Relaxed structures: ZrOS

Biaxial strain was applied to ZrOS in the (001) plane. Positive strain is tensile. Indices refer to the conventional cell of the ordered crystal (P4/nmm). The atoms and the rest of the lattice relaxed, so that the only stress is the imposed one.

ZrOS (P4/nmm), relaxed in PBE (VASP):
{"group": "P4/nmm", "origin": 2, "cell": {"a": 3.611, "c": 6.392}, "sites": [["O", "2a", 0.25, 0.75, 0], ["S", "2c", 0.25, 0.25, 0.373], ["Zr", "2c", 0.25, 0.25, 0.8035]]}

ZrOS (P4/nmm), relaxed in LDA (CP2K):
{"group": "P4/nmm", "origin": 2, "cell": {"a": 3.541, "c": 6.282}, "sites": [["O", "2a", 0.25, 0.75, 0], ["S", "2c", 0.25, 0.25, 0.3733], ["Zr", "2c", 0.25, 0.25, 0.8032]]}

ZrOS (P4/nmm), -1.5% biaxial strain in the (001) plane, relaxed in PBE (VASP):
{"group": "P4/nmm", "origin": 2, "cell": {"a": 3.557, "c": 6.469}, "sites": [["O", "2a", 0.25, 0.75, 0], ["S", "2c", 0.25, 0.25, 0.3728], ["Zr", "2c", 0.25, 0.25, 0.8033]]}

ZrOS (P4/nmm), -1.5% biaxial strain in the (001) plane, relaxed in LDA (CP2K):
{"group": "P4/nmm", "origin": 2, "cell": {"a": 3.488, "c": 6.353}, "sites": [["O", "2a", 0.25, 0.75, 0], ["S", "2c", 0.25, 0.25, 0.3734], ["Zr", "2c", 0.25, 0.25, 0.8028]]}

ZrOS (P4/nmm), -0.75% biaxial strain in the (001) plane, relaxed in PBE (VASP):
{"group": "P4/nmm", "origin": 2, "cell": {"a": 3.585, "c": 6.429}, "sites": [["O", "2a", 0.25, 0.75, 0], ["S", "2c", 0.25, 0.25, 0.3729], ["Zr", "2c", 0.25, 0.25, 0.8033]]}

ZrOS (P4/nmm), -0.75% biaxial strain in the (001) plane, relaxed in LDA (CP2K):
{"group": "P4/nmm", "origin": 2, "cell": {"a": 3.514, "c": 6.317}, "sites": [["O", "2a", 0.25, 0.75, 0], ["S", "2c", 0.25, 0.25, 0.3734], ["Zr", "2c", 0.25, 0.25, 0.803]]}

ZrOS (P4/nmm), +0.75% biaxial strain in the (001) plane, relaxed in PBE (VASP):
{"group": "P4/nmm", "origin": 2, "cell": {"a": 3.639, "c": 6.355}, "sites": [["O", "2a", 0.25, 0.75, 0], ["S", "2c", 0.25, 0.25, 0.3731], ["Zr", "2c", 0.25, 0.25, 0.8037]]}

ZrOS (P4/nmm), +0.75% biaxial strain in the (001) plane, relaxed in LDA (CP2K):
{"group": "P4/nmm", "origin": 2, "cell": {"a": 3.568, "c": 6.247}, "sites": [["O", "2a", 0.25, 0.75, 0], ["S", "2c", 0.25, 0.25, 0.3732], ["Zr", "2c", 0.25, 0.25, 0.8035]]}

ZrOS (P4/nmm), +1.5% biaxial strain in the (001) plane, relaxed in PBE (VASP):
{"group": "P4/nmm", "origin": 2, "cell": {"a": 3.666, "c": 6.319}, "sites": [["O", "2a", 0.25, 0.75, 0], ["S", "2c", 0.25, 0.25, 0.3731], ["Zr", "2c", 0.25, 0.25, 0.804]]}

ZrOS (P4/nmm), +1.5% biaxial strain in the (001) plane, relaxed in LDA (CP2K):
{"group": "P4/nmm", "origin": 2, "cell": {"a": 3.594, "c": 6.214}, "sites": [["O", "2a", 0.25, 0.75, 0], ["S", "2c", 0.25, 0.25, 0.373], ["Zr", "2c", 0.25, 0.25, 0.8038]]}

ZrOS (P4/nmm), +1.5% biaxial strain in the (001) plane, other dimensions held, relaxed in PBE (VASP):
{"group": "P4/nmm", "origin": 2, "cell": {"a": 3.666, "c": 6.39}, "sites": [["O", "2a", 0.25, 0.75, 0], ["S", "2c", 0.25, 0.25, 0.3727], ["Zr", "2c", 0.25, 0.25, 0.8046]]}

ZrOS (P4/nmm), +1.5% biaxial strain in the (001) plane, other dimensions held, relaxed in LDA (CP2K):
{"group": "P4/nmm", "origin": 2, "cell": {"a": 3.594, "c": 6.282}, "sites": [["O", "2a", 0.25, 0.75, 0], ["S", "2c", 0.25, 0.25, 0.3729], ["Zr", "2c", 0.25, 0.25, 0.8044]]}
